Relaxed structures: TaNbO5

One point defect at a time was put into TaNbO5: Nb vacancy; H interstitial. The perfect cell has 28 atoms. Its lattice was held, and the atoms relaxed.

A neutral Nb vacancy in TaNbO5 (Cc), 28-atom cell, spin-polarized, relaxed in HSE06:
27
Lattice="0 -6.4313 0 -0.4586 3.2156 -6.8621 8.2773 0 0.0258" pbc="T T T"
Ta -0.396 -3.216 -6.805
O 7.283 -1.335 -6.492
O 3.116 1.933 -6.469
O 5.163 0.406 -5.75
O 1.113 -2.854 -5.585
Nb 3.001 -2.887 -5.592
Nb 6.964 0.208 -5.582
O 6.807 -3.893 -4.933
O 2.713 -0.535 -4.894
O 0.064 0.287 -4.265
O 4.221 -3.08 -4.213
O 6.379 -1.251 -3.978
Ta 6.042 -2.919 -3.495
Ta 1.664 0 -3.474
O 2.054 -4.513 -3.385
O 1.554 -1.818 -2.764
O 4.841 0.698 -2.719
O 7.572 -3.507 -2.352
O 3.97 -0.036 -2.391
Nb 1.133 -3.483 -2.109
O 4.978 -2.902 -1.682
O 1.018 0.5 -1.514
O 6.574 -0.126 -0.742
O 2.248 -3.446 -0.636
Ta 4.099 -3.103 -0.087
O 0.016 -1.932 -0.111
O 4.281 -5.05 0.014

A neutral Nb vacancy in TaNbO5 (Cc), 28-atom cell, spin-polarized, relaxed in PBEsol:
27
Lattice="0 -6.3921 0 -0.5092 3.196 -6.8209 8.3056 0 0.0849" pbc="T T T"
Ta -0.455 -3.17 -6.779
O 7.298 -1.277 -6.437
O 3.057 1.889 -6.354
O 5.121 0.378 -5.658
Nb 2.936 -2.875 -5.483
O 1.043 -2.811 -5.524
Nb 6.938 0.271 -5.469
O 6.799 -3.952 -4.868
O 2.725 -0.583 -4.854
O 0.07 0.274 -4.258
O 4.231 -3.081 -4.146
O 6.392 -1.241 -3.926
O 2.038 -4.431 -3.396
Ta 6.032 -2.915 -3.421
Ta 1.671 0.026 -3.438
O 1.524 -1.788 -2.711
O 4.863 0.65 -2.644
O 3.897 -0.021 -2.366
O 7.561 -3.519 -2.306
Nb 1.092 -3.465 -2.046
O 5 -2.876 -1.639
O 1.036 0.553 -1.524
O 6.616 -0.054 -0.658
O 2.255 -3.432 -0.587
O 0.021 -1.92 -0.196
O 4.284 -5.072 0.02
Ta 4.101 -3.121 -0.034

A neutral Nb vacancy in TaNbO5 (Cc), 28-atom cell, spin-polarized, relaxed in r2SCAN:
27
Lattice="0 -6.4225 0 -0.4994 3.2113 -6.8316 8.3076 0 0.0729" pbc="T T T"
Ta -0.444 -3.208 -6.775
O 7.264 -1.321 -6.453
O 3.059 1.911 -6.4
O 5.138 0.414 -5.677
Nb 2.959 -2.89 -5.515
O 1.056 -2.825 -5.542
Nb 6.95 0.229 -5.508
O 6.809 -3.922 -4.887
O 2.725 -0.553 -4.855
O 0.064 0.283 -4.262
O 4.23 -3.093 -4.16
O 6.387 -1.248 -3.921
O 2.039 -4.468 -3.389
Ta 6.04 -2.923 -3.435
Ta 1.661 0.027 -3.446
O 1.548 -1.798 -2.727
O 4.849 0.707 -2.682
O 3.944 -0.02 -2.364
O 7.573 -3.526 -2.312
Nb 1.108 -3.464 -2.06
O 4.996 -2.894 -1.64
O 1.031 0.523 -1.51
O 6.608 -0.129 -0.714
O 2.261 -3.467 -0.596
O 0.035 -1.939 -0.166
O 4.309 -5.074 0.036
Ta 4.106 -3.121 -0.039

A neutral H interstitial in TaNbO5 (Cc), 28-atom cell, spin-polarized, relaxed in HSE06:
29
Lattice="0 -6.4313 0 -0.4586 3.2156 -6.8621 8.2773 0 0.0258" pbc="T T T"
Ta -0.415 -3.102 -6.8
Ta 3.591 0.061 -6.784
O 7.363 -1.298 -6.273
O 1.213 -3.057 -5.878
Nb 3.1 -2.737 -5.685
O 5.161 0.309 -5.671
Nb 7.05 0.397 -5.586
O 2.556 -0.569 -5.132
O 6.868 -3.771 -5.004
O 4.254 -3.111 -4.32
O -0.065 0.277 -4.2
O 1.989 -4.555 -3.549
H 4.518 1.195 -3.461
Ta 6.011 -3.252 -3.366
Ta 1.695 -0.134 -3.41
O 6.053 -1.346 -3.303
O 1.206 -1.928 -2.997
O 5.34 1.267 -2.961
O 3.352 -0.273 -2.522
O 7.512 -3.664 -2.264
Nb 1.125 -3.636 -2.216
Nb 5.084 -0.602 -1.761
O 4.984 -2.659 -1.603
O 0.86 0.622 -1.623
O 2.287 -3.332 -0.825
O 6.534 -0.097 -0.808
O 4.369 -5.012 -0.35
O 0.049 -1.882 -0.116
O 3.98 -1.131 -0.014

A neutral H interstitial in TaNbO5 (Cc), 28-atom cell, spin-polarized, relaxed in PBEsol:
29
Lattice="0 -6.3921 0 -0.5092 3.196 -6.8209 8.3056 0 0.0849" pbc="T T T"
O 3.491 2.078 -6.772
Ta -0.466 -3.126 -6.737
Ta 3.569 0.038 -6.738
O 7.367 -1.327 -6.117
O 1.2 -3.071 -5.798
Nb 3.057 -2.696 -5.649
O 5.121 0.267 -5.607
Nb 7.016 0.383 -5.44
O 2.509 -0.583 -5.096
O 6.841 -3.787 -4.945
O 4.235 -3.039 -4.287
O -0.096 0.299 -4.12
O 1.999 -4.514 -3.521
Ta 1.672 -0.142 -3.375
H 4.435 1.243 -3.393
Ta 6.002 -3.176 -3.302
O 6.064 -1.271 -3.292
O 1.169 -1.926 -2.946
O 5.3 1.294 -2.928
O 3.342 -0.287 -2.487
Nb 1.096 -3.643 -2.162
O 7.488 -3.645 -2.21
Nb 5.082 -0.523 -1.702
O 4.986 -2.599 -1.591
O 0.877 0.631 -1.585
O 2.319 -3.327 -0.803
O 6.614 -0.098 -0.788
O 4.413 -5.059 -0.383
O 0.073 -1.93 -0.114

A neutral H interstitial in TaNbO5 (Cc), 28-atom cell, spin-polarized, relaxed in r2SCAN:
29
Lattice="0 -6.4225 0 -0.4994 3.2113 -6.8316 8.3076 0 0.0729" pbc="T T T"
Ta -0.454 -3.131 -6.756
O 3.5 2.077 -6.793
Ta 3.573 0.042 -6.744
O 7.376 -1.322 -6.161
O 1.189 -3.081 -5.817
Nb 3.065 -2.727 -5.64
O 5.129 0.274 -5.613
Nb 7.03 0.378 -5.477
O 2.514 -0.571 -5.1
O 6.855 -3.787 -4.955
O 4.25 -3.064 -4.28
O -0.088 0.309 -4.144
O 1.998 -4.531 -3.525
Ta 1.678 -0.127 -3.379
H 4.501 1.215 -3.448
Ta 6.016 -3.21 -3.314
O 6.084 -1.305 -3.291
O 1.161 -1.92 -2.973
O 5.327 1.278 -2.945
O 3.344 -0.297 -2.497
O 7.5 -3.673 -2.209
Nb 1.102 -3.629 -2.179
Nb 5.09 -0.55 -1.716
O 4.997 -2.631 -1.586
O 0.874 0.631 -1.593
O 2.309 -3.325 -0.807
O 6.59 -0.089 -0.784
O 4.391 -5.056 -0.37
O 0.053 -1.92 -0.123
